Relaxed structures: Ni2InSb

Films of Ni2InSb with (010) faces were cut to different thicknesses. Each has the bulk's composition, and bare surfaces. Indices refer to the conventional cell of the ordered crystal (Pmn21). The in-plane lattice was held at the bulk's, and all atoms relaxed.

The (010) surface of Ni2InSb (Pmn21), 6.1 Å film, relaxed in PBEsol (VASP):
8
Lattice="5.4712 0 0 0 3.836 0 0 0 18.4027" pbc="T T F"
In 4.363 1.918 6.548
Ni 2.189 1.918 7.965
Ni 3.642 0 8.24
Sb 0.748 0 8.288
Sb 3.483 1.918 10.114
Ni 0.907 1.918 10.162
Ni 4.925 0 10.437
In 1.627 0 11.854

The (010) surface of Ni2InSb (Pmn21), 12.2 Å film, relaxed in PBEsol (VASP):
16
Lattice="5.4712 0 0 0 3.836 0 0 0 24.5177" pbc="T T F"
In 4.406 1.918 6.532
Ni 1.984 1.918 7.818
Ni 3.573 0 8.103
Sb 0.649 0 8.515
Sb 3.447 1.918 9.806
Ni 0.949 1.918 10.435
Ni 4.793 0 10.728
In 2.083 0 11.867
In 4.819 1.918 12.65
Ni 2.057 1.918 13.79
Ni 3.685 0 14.083
Sb 0.711 0 14.712
Sb 3.385 1.918 16.003
Ni 0.837 1.918 16.415
Ni 4.72 0 16.7
In 1.671 0 17.986

The (010) surface of Ni2InSb (Pmn21), 18.3 Å film, relaxed in PBEsol (VASP):
24
Lattice="5.4712 0 0 0 3.836 0 0 0 30.6327" pbc="T T F"
In 4.424 1.918 6.563
Ni 1.955 1.918 7.782
Ni 3.554 0 8.098
Sb 0.63 0 8.51
Sb 3.405 1.918 9.794
Ni 0.92 1.918 10.401
Ni 4.749 0 10.715
In 2.042 0 11.88
In 4.856 1.918 12.62
Ni 1.936 1.918 13.786
Ni 3.686 0 14.003
Sb 0.67 0 14.822
Sb 3.406 1.918 15.811
Ni 0.95 1.918 16.629
Ni 4.671 0 16.847
In 2.12 0 18.012
In 4.778 1.918 18.752
Ni 2.014 1.918 19.918
Ni 3.655 0 20.232
Sb 0.67 0 20.838
Sb 3.365 1.918 22.122
Ni 0.819 1.918 22.535
Ni 4.69 0 22.85
In 1.688 0 24.07
